ZrAl2Mn3 (P4/mmm)

ZrAl2Mn3 was built from HfTi2Mn3 (P4/mmm) by replacing Ti by Al, then replacing Hf by Zr.

Structure relaxed by r2SCAN in our DFT code. Relaxed separately: the hybrid HSE06 (our DFT code) and PBEsol (our DFT code).

Computing times, on virtual CPUs of a shared AMD EPYC server
Method | k-points | One run
r2SCAN (our DFT code) | 13×13×5 | 89 s on 1 CPU
PBEsol (our DFT code) | 13×13×5 | 44 s on 1 CPU
r2SCAN+rVV10 (our DFT code) | 13×13×5 | 45 s on 1 CPU
rMS-RPBEl (VASP) | 13×13×5 | not given
HSE06 (our DFT code) | 11×11×4 | 74 s on 8 CPUs
PBEsol+DMFT (w2dynamics) | 14×14×4 | not given
One run is the wall time to compute the 6-atom cell from scratch, at fixed geometry with those k-points, plus any analysis of its bands, orbitals and charges, which differs between methods. DMFT's k-points and times are for primitive cells, which can have fewer atoms, and one run covers its bands and all the iterations of its loop.

r2SCAN tends to overstate a metal's moments. The formation energy's elemental references include antiferromagnetic fcc Mn. HSE06 tends to make a metal's bands too wide and its moments too large, so a GGA is often nearer to measurement. The density of states is a broadened average over interpolated bands, and can be 20% or more from the value at the Fermi level itself. Bulk ZrAl2Mn3 was computed with parallel spins. At its relaxed geometry under PBEsol, the lower of two antiparallel starts ends about 25 meV per magnetic atom higher, and no other order was tried. That test may not hold for r2SCAN, which finds much larger moments. A review of the runs doubts the spin moment per atom from LDA (VWN) (FLEUR), as the result may owe much to the strain of another method's geometry.

Property | r2SCAN | HSE06 | PBEsol
Formation energy (eV/atom) | −0.229 | −0.124 | −0.134
Spin moment per atom (μB) | 1.56 | 1.86 | 0.79
Volume per atom (Å³) | 15.72 | 17.03 | 13.69
Bulk modulus (GPa) | n/a | 82 | 140
Density of states at E_F (states/eV per atom) | 0.62 | 0.37 | 0.94

It has no band gap in r2SCAN. It has none in HSE06 either. All-electron LDA (VWN) in the program FLEUR disagrees on the density of states at E_F, giving 1.20 states/eV per atom. Dynamical mean-field theory (PBEsol+DMFT in w2dynamics; U = 6 eV and J = 0.76 eV on Mn d) describes the paramagnet at 600 K. Such results depend on U and J. The paramagnet is a bad metal, in which d electrons of Mn scatter too strongly to form quasiparticles, so it has no mass enhancement. It has unscreened d moments of up to 2.8 μB.

At 0 K, r2SCAN finds no imaginary vibration at the zone centre, though the machine-learned potential PET-OMat-S finds it unstable, with imaginary vibration in a supercell of 24 atoms (down to 32i cm⁻¹).

The crystal is tetragonal, P4/mmm (No. 123), with a = 3.122 Å, c = 9.678 Å. Its sites are Al 2g (0, 0, 0.347); Mn 1d (1/2, 1/2, 1/2), 2h (1/2, 1/2, 0.198); Zr 1a (0, 0, 0).